Cubic Cs3AsS4 from first principles

This crystal was derived from Rb3SbS4 (I-43m) by replacing Sb by Bi, then replacing Bi by As, then replacing Rb by Cs.

Method
Structure relaxed by HSE06 in our DFT code. Also run on that structure: v2-sregTM (VASP). Relaxed separately: r2SCAN (our DFT code) and the machine-learned potential PET-MAD-S 1.6.

Computing times, on virtual CPUs of a shared AMD EPYC server
Method | k-points | One run
HSE06 (our DFT code) | 4×4×4 | 63 s on 2 CPUs
HSE06 (VASP) | 3×3×3 | not given
r2SCAN (our DFT code) | 4×4×4 | 28 s on 1 CPU
v2-sregTM (VASP) | 4×4×4 | not given
r2SCAN+D3(BJ)-ATM (our DFT code) | 4×4×4 | 19 s on 1 CPU
MN12-SX (VASP) | 3×3×3 | not given
HSE06+BSE (VASP) | 5×5×5 | not given
PET-MAD-S 1.6 | n/a | under 1 s on 1 CPU
One run is the wall time to compute the 8-atom cell from scratch, at fixed geometry with those k-points, plus any analysis of its bands, orbitals and charges, which differs between methods. Semilocal runs correct the energies, forces and stresses of HSE06 (VASP) for a coarse k-mesh, and a single run's time leaves them out. The time of a method with +BSE in its name includes its semilocal bands and screening, but not the run whose gap it borrows.

A machine-learned potential finds that this structure, once disturbed, distorts and gains at least 11 meV per atom. The formation energy's elemental references include the S8 molecule. v2-sregTM is a simplified and regularised form of Tao and Mo's meta-GGA. v2-sregTM typically makes a semiconductor's gap 0.9 eV too narrow.

Structure
Cubic, I-43m (No. 217), with a = 8.440 Å
S 8c (0.351, 0.351, 0.351)
Cs 6b (0, 0, 1/2)
As 2a (0, 0, 0)

As has 4 S at 2.18 Å.

Properties
Property | Method and value
Band gap (eV) | HSE06 gives 3.37, r2SCAN gives 2.65, v2-sregTM gives 2.40
Formation energy (eV/atom) | HSE06 gives −0.952, r2SCAN gives −1.043, PET-MAD-S 1.6 gives −1.043
Volume per atom (Å³) | HSE06 gives 37.57, r2SCAN gives 36.88, PET-MAD-S 1.6 gives 36.78
Harmonic-mean electron mass (m_e) | HSE06 gives 0.556, v2-sregTM gives 0.573
Harmonic-mean hole mass (m_e) | HSE06 gives 2.61, r2SCAN gives 2.61, v2-sregTM gives 2.51
Highest TO phonon at Γ (cm⁻¹) | PET-MAD-S 1.6 gives 371

In HSE06 the gap is indirect; the conduction edge is mainly S p and As s. Local-orbital LDA in the program CP2K disagrees on the volume per atom, giving 32.82 Å³. Excitons were added by the Bethe-Salpeter equation (HSE06+BSE, in VASP), on r2SCAN bands moved rigidly to the gap of HSE06. In tests, such excitons' binding energies lay 10 to 90% above those of published calculations. The ions are held still. In a polar crystal their screening weakens the real binding, at times severalfold if it is well under 1 eV. HSE06's gap is often 1 to 3 eV too narrow in a wide-gap crystal, and about 1 eV in a thin film, which puts the excitons too low by as much, and an index up to 15% too high. In HSE06+BSE, the lowest direct exciton's binding energy is 1.56 eV and the lowest bright exciton's energy is 2.62 eV. The binding energy counts from the smallest direct gap, and that exciton is dark or weak.

Stability
At 0 K, PBEsol in our DFT code finds it unstable against strain, though r2SCAN+D3(BJ)-ATM in our DFT code finds no imaginary vibration at the zone centre.